Crystal record: Ca2NiB2O6 (P21/c)

The starting structure is that of Sr2CuB2O6 (P21/c), with Cu replaced by Ni, and Sr replaced by Ca.

VASP relaxed the atoms and the lattice in PBE+U, with PBE PAW potentials (B, O, Ca_pv, Ni_pv), a 520 eV cutoff, Gaussian smearing of 0.05 eV, U = 6.2 eV on Ni d and 5×3×5 k-points along the computed cell's own vectors. r2SCAN was run once at that geometry, with no U, from the same starting spins. The spins are collinear and spin–orbit coupling is left out, so no moment has an orbital part. An atom's moment is the part within a sphere round it, so the atoms' moments needn't add up to the cell's. In a test, such moments on V to Ni lay typically 0.2 to 0.4 μB from measured ordered moments. In a test, a search of spin orders like the one below ended with antiparallel spins for three in four known antiferromagnets, and with parallel ones for seven in eight ferromagnets.

Computing times, on virtual CPUs of a shared Intel Xeon server
Method | k-points | Work | Runs | Total CPU time
PBE+U (VASP) | 5×3×5 | 1 cell of 22 atoms, relaxed | 3 | 95 min
r2SCAN (VASP) | 5×3×5 | 1 cell of 22 atoms, fixed geometry | 1 | 61 min
A total includes any relaxation, mostly from another method's geometry, and further runs for band edges, spin states, other properties or references, whose cells and meshes can differ.

The atoms moved far, or the cell changed much in shape, as it relaxed. So its bonds may not be those of the starting structure. The PBE+U formation energy is against the pure elements, each relaxed by the same method but with no U on Ni. It includes the fitted corrections of Wang et al. (2021) that the Materials Project uses: −0.687 eV for each O and −2.541 eV for each Ni. In a test on known compounds, such values lay typically 0.05 eV per atom from measured enthalpies, and over 0.18 in one case of ten. It doesn't show whether the crystal is stable against other compounds.

The crystal is monoclinic (P21/c). Its 22-atom cell in extended XYZ format, in Å:
22
Lattice="6.0868 0 -0.2161 0 8.3879 0 -3.1241 0 5.1425" pbc="T T T"
B -1.842 1.954 4.305
B 4.804 6.434 0.621
B -0.28 2.24 1.734
B 3.242 6.148 3.193
O -1.474 6.029 3.655
O 2.875 1.835 3.843
O 2.594 4.943 2.933
O 4.157 7.639 0.362
O -1.194 0.749 4.565
O 0.368 3.445 1.993
O 4.134 5.222 0.573
O 0.391 1.028 1.782
O -1.171 3.166 4.353
O 2.572 7.36 3.144
O 0.088 6.553 1.083
O 4.437 2.359 1.272
Ca 1.693 4.945 0.759
Ca 2.831 0.751 1.596
Ca 1.269 3.443 4.167
Ca 0.131 7.637 3.33
Ni -1.562 4.194 2.571
Ni 0 0 0

Spin moments in μB, in the same order of atoms:
PBE+U: 0.00 0.00 0.00 0.00 0.03 0.03 0.04 0.04 0.04 0.04 0.03 0.03 0.03 0.03 0.03 0.03 0.00 0.00 0.00 0.00 1.77 1.77
r2SCAN: 0.00 0.00 0.00 0.00 0.05 0.05 0.06 0.06 0.06 0.06 0.04 0.04 0.04 0.04 0.05 0.05 0.00 0.00 0.00 0.00 1.66 1.66

Property | Method and value
Net spin moment of the 22-atom cell | PBE+U gives 4.00 μB, r2SCAN gives 4.00 μB
Formation energy | PBE+U gives −2.867 eV/atom
Volume | PBE+U gives 11.68 Å³ per atom

In PBE+U the state given has parallel spins, and a gap at the computed k-points. Its spins started with sizes of 3 μB on Ni. The crystal was first relaxed from a start with parallel spins, and one other pattern of signs was then tried at that geometry. The first state is the one given. The other had antiparallel spins that cancel, and lay within 1 meV per atom of Ni of it, above or below. So small a difference leaves the true order open. The relaxation kept the symmetry of the atoms and their starting spins. Any distortions of under 0.02 Å were then averaged out.